Relaxed structures: KV3Sb5

In KV3Sb5, one Sb atom in 15 (3-fold site) was replaced by Si, As or In. All runs used one cell of 27 atoms, in which the atoms and the lattice relaxed.

KV3Sb5 (P6/mmm), relaxed in r2SCAN:
{"group": "P6/mmm", "cell": {"a": 5.452, "c": 9.232}, "sites": [["K", "1a", 0, 0, 0], ["Sb", "1b", 0, 0, 0.5], ["Sb", "4h", "1/3", "2/3", 0.254], ["V", "3g", 0, 0.5, 0.5]]}

KV3Sb5 (P6/mmm), relaxed in PBEsol:
{"group": "P6/mmm", "cell": {"a": 5.405, "c": 9.026}, "sites": [["K", "1a", 0, 0, 0], ["Sb", "1b", 0, 0, 0.5], ["Sb", "4h", "1/3", "2/3", 0.2495], ["V", "3g", 0, 0.5, 0.5]]}

KV3Sb5 (P6/mmm), relaxed in r2SCAN+SOC:
{"group": "P6/mmm", "cell": {"a": 5.453, "c": 9.218}, "sites": [["K", "1a", 0, 0, 0], ["Sb", "1b", 0, 0, 0.5], ["Sb", "4h", "1/3", "2/3", 0.2537], ["V", "3g", 0, 0.5, 0.5]]}

Si substituting for Sb (3-fold site) in KV3Sb5 (P6/mmm), 1 in 15, relaxed in r2SCAN:
{"group": "P31m", "cell": {"a": 9.406, "c": 9.203}, "sites": [["K", "3c", 0, 0.3394, 0.0046], ["Sb", "1a", 0, 0, 0.7615], ["Sb", "2b", "1/3", "2/3", 0.2489], ["Sb", "2b", "1/3", "2/3", 0.7323], ["Sb", "3c", 0, 0.3344, 0.4959], ["Sb", "3c", 0, 0.6577, 0.747], ["Sb", "3c", 0, 0.7005, 0.249], ["Si", "1a", 0, 0, 0.3031], ["V", "3c", 0, 0.8329, 0.5143], ["V", "6d", 0.1596, 0.6677, 0.4901]]}

Si substituting for Sb (3-fold site) in KV3Sb5 (P6/mmm), 1 in 15, relaxed in PBEsol:
{"group": "P31m", "cell": {"a": 9.319, "c": 9.006}, "sites": [["K", "3c", 0, 0.3369, 0.0049], ["Sb", "1a", 0, 0, 0.7638], ["Sb", "2b", "1/3", "2/3", 0.2447], ["Sb", "2b", "1/3", "2/3", 0.7391], ["Sb", "3c", 0, 0.3341, 0.496], ["Sb", "3c", 0, 0.66, 0.7513], ["Sb", "3c", 0, 0.6952, 0.2449], ["Si", "1a", 0, 0, 0.2942], ["V", "3c", 0, 0.8337, 0.5114], ["V", "6d", 0.1609, 0.6674, 0.4915]]}

Si substituting for Sb (3-fold site) in KV3Sb5 (P6/mmm), 1 in 15, relaxed in r2SCAN+SOC:
{"group": "P31m", "cell": {"a": 9.41, "c": 9.192}, "sites": [["K", "3c", 0, 0.3402, 0.0045], ["Sb", "1a", 0, 0, 0.7619], ["Sb", "2b", "1/3", "2/3", 0.2489], ["Sb", "2b", "1/3", "2/3", 0.7319], ["Sb", "3c", 0, 0.3345, 0.4959], ["Sb", "3c", 0, 0.6574, 0.7473], ["Sb", "3c", 0, 0.7014, 0.2486], ["Si", "1a", 0, 0, 0.3038], ["V", "3c", 0, 0.8326, 0.5148], ["V", "6d", 0.1591, 0.6676, 0.4899]]}

As substituting for Sb (3-fold site) in KV3Sb5 (P6/mmm), 1 in 15, relaxed in r2SCAN:
{"group": "P31m", "cell": {"a": 9.427, "c": 9.175}, "sites": [["As", "1a", 0, 0, 0.2827], ["K", "3c", 0, 0.3233, 0.0068], ["Sb", "1a", 0, 0, 0.7489], ["Sb", "2b", "1/3", "2/3", 0.2497], ["Sb", "2b", "1/3", "2/3", 0.7422], ["Sb", "3c", 0, 0.3338, 0.4988], ["Sb", "3c", 0, 0.6642, 0.7463], ["Sb", "3c", 0, 0.6751, 0.2506], ["V", "3c", 0, 0.8344, 0.5008], ["V", "6d", 0.1638, 0.6668, 0.4957]]}

As substituting for Sb (3-fold site) in KV3Sb5 (P6/mmm), 1 in 15, relaxed in PBEsol:
{"group": "P31m", "cell": {"a": 9.341, "c": 8.977}, "sites": [["As", "1a", 0, 0, 0.2777], ["K", "3c", 0, 0.324, 0.0067], ["Sb", "1a", 0, 0, 0.7534], ["Sb", "2b", "1/3", "2/3", 0.245], ["Sb", "2b", "1/3", "2/3", 0.7471], ["Sb", "3c", 0, 0.3339, 0.499], ["Sb", "3c", 0, 0.6644, 0.7506], ["Sb", "3c", 0, 0.6755, 0.2464], ["V", "3c", 0, 0.8346, 0.5008], ["V", "6d", 0.1646, 0.6669, 0.4957]]}

As substituting for Sb (3-fold site) in KV3Sb5 (P6/mmm), 1 in 15, relaxed in r2SCAN+SOC:
{"group": "P31m", "cell": {"a": 9.431, "c": 9.16}, "sites": [["As", "1a", 0, 0, 0.2829], ["K", "3c", 0, 0.3236, 0.0068], ["Sb", "1a", 0, 0, 0.7491], ["Sb", "2b", "1/3", "2/3", 0.2497], ["Sb", "2b", "1/3", "2/3", 0.742], ["Sb", "3c", 0, 0.3338, 0.4988], ["Sb", "3c", 0, 0.6641, 0.7469], ["Sb", "3c", 0, 0.6752, 0.2501], ["V", "3c", 0, 0.8341, 0.5009], ["V", "6d", 0.163, 0.6666, 0.4957]]}

In substituting for Sb (3-fold site) in KV3Sb5 (P6/mmm), 1 in 15, relaxed in r2SCAN:
{"group": "P31m", "cell": {"a": 9.426, "c": 9.237}, "sites": [["In", "1a", 0, 0, 0.2469], ["K", "3c", 0, 0.3391, 0.0017], ["Sb", "1a", 0, 0, 0.7535], ["Sb", "2b", "1/3", "2/3", 0.252], ["Sb", "2b", "1/3", "2/3", 0.7449], ["Sb", "3c", 0, 0.3321, 0.4964], ["Sb", "3c", 0, 0.6645, 0.7452], ["Sb", "3c", 0, 0.6755, 0.2542], ["V", "3c", 0, 0.835, 0.5065], ["V", "6d", 0.1687, 0.667, 0.4989]]}

In substituting for Sb (3-fold site) in KV3Sb5 (P6/mmm), 1 in 15, relaxed in PBEsol:
{"group": "P31m", "cell": {"a": 9.347, "c": 8.986}, "sites": [["In", "1a", 0, 0, 0.2416], ["K", "3c", 0, 0.3395, 0.0012], ["Sb", "1a", 0, 0, 0.7594], ["Sb", "2b", "1/3", "2/3", 0.2463], ["Sb", "2b", "1/3", "2/3", 0.7508], ["Sb", "3c", 0, 0.3323, 0.4965], ["Sb", "3c", 0, 0.665, 0.7509], ["Sb", "3c", 0, 0.6745, 0.2487], ["V", "3c", 0, 0.8352, 0.506], ["V", "6d", 0.1685, 0.667, 0.4991]]}

In substituting for Sb (3-fold site) in KV3Sb5 (P6/mmm), 1 in 15, relaxed in r2SCAN+SOC:
{"group": "P31m", "cell": {"a": 9.429, "c": 9.227}, "sites": [["In", "1a", 0, 0, 0.2469], ["K", "3c", 0, 0.3391, 0.0017], ["Sb", "1a", 0, 0, 0.7539], ["Sb", "2b", "1/3", "2/3", 0.2517], ["Sb", "2b", "1/3", "2/3", 0.7451], ["Sb", "3c", 0, 0.3321, 0.4963], ["Sb", "3c", 0, 0.6645, 0.7451], ["Sb", "3c", 0, 0.6758, 0.2542], ["V", "3c", 0, 0.8353, 0.5067], ["V", "6d", 0.1689, 0.667, 0.4989]]}
